Magnetic moments of BaSr3V4O12 (P4/mmm)

The starting structure is that of BaSr3Ti4O12 (P4/mmm), with Ti replaced by V.

Method
VASP relaxed the atoms and the lattice in PBE+U, with PBE PAW potentials (O, V_pv, Sr_sv, Ba_sv_GW), a 520 eV cutoff, Gaussian smearing of 0.05 eV, U = 3.25 eV on V d and 6×6×2 k-points along the computed cell's own vectors. r2SCAN was run once at that geometry, with no U, from the same starting spins. The spins are collinear and spin–orbit coupling is left out, so no moment has an orbital part. An atom's moment is the part within a sphere round it, so the atoms' moments needn't add up to the cell's. In a test, such moments on V to Ni lay typically 0.2 to 0.4 μB from measured ordered moments. In a test, a search of spin orders like the one below ended with antiparallel spins for three in four known antiferromagnets, and with parallel ones for seven in eight ferromagnets.

Computing times, on virtual CPUs of a shared server
Method | k-points | Work | Runs | Total CPU time
PBE+U (VASP) | 6×6×2 | 1 cell of 20 atoms, relaxed | 12 | 8.7 h
r2SCAN (VASP) | 6×6×2 | 1 cell of 20 atoms, fixed geometry | 1 | 61 min
A total includes any relaxation, mostly from another method's geometry, and further runs for band edges, spin states, other properties or references, whose cells and meshes can differ.

A machine-learned potential finds that the relaxed structure, once disturbed, distorts and gains about 6 meV per atom or more. In a metal, r2SCAN tends to overstate moments. The PBE+U formation energy is against the pure elements, each relaxed by the same method but with no U on V. It includes the fitted corrections of Wang et al. (2021) that the Materials Project uses: −0.687 eV for each O and −1.700 eV for each V. In a test on known compounds, such values lay typically 0.05 eV per atom from measured enthalpies, and over 0.18 in one case of ten. It doesn't show whether the crystal is stable against other compounds.

Structure
The crystal is tetragonal (P4/mmm). Its 20-atom cell in POSCAR format:
BaSr3V4O12
1.0
3.9351 0 0
0 3.9351 0
0 0 15.7118
O V Sr Ba
12 4 3 1
Direct
0 0.5 0.1324
0 0.5 0.3786
0 0.5 0.6214
0 0.5 0.8676
0.5 0.5 0
0.5 0.5 0.2579
0.5 0.5 0.5
0.5 0.5 0.7421
0.5 0 0.1324
0.5 0 0.3786
0.5 0 0.6214
0.5 0 0.8676
0.5 0.5 0.1292
0.5 0.5 0.3765
0.5 0.5 0.6235
0.5 0.5 0.8708
0 0 0.2578
0 0 0.5
0 0 0.7422
0 0 0

Spin moments in μB, in the same order of atoms:
PBE+U: −0.08 0.00 0.00 0.08 0.00 −0.05 0.00 0.05 −0.08 0.00 0.00 0.08 1.22 0.90 −0.90 −1.22 0.00 0.00 0.00 0.00
r2SCAN: −0.06 0.00 0.00 0.06 0.00 −0.05 0.00 0.05 −0.06 0.00 0.00 0.06 1.11 0.82 −0.81 −1.11 0.00 0.00 0.00 0.00

Results
Net spin moment of the 20-atom cell: PBE+U gives 0.00 μB, r2SCAN gives 0.00 μB
Formation energy: PBE+U gives −2.884 eV/atom
Volume: PBE+U gives 12.17 Å³ per atom

In PBE+U the state given has antiparallel spins that cancel, and no gap or one of under 0.1 eV. Its spins started with sizes of 3 μB on V. The crystal was first relaxed from a start with parallel spins, and two other patterns of signs were then tried at that geometry. The lower lay 12 meV per atom of V below the first state, so it was relaxed in its turn and is the one given. The first had parallel spins, with a net moment of 4.00 μB for this cell. An order that wasn't tried may lie lower. The relaxation kept the symmetry of the atoms and their starting spins. Any distortions of under 0.02 Å were then averaged out.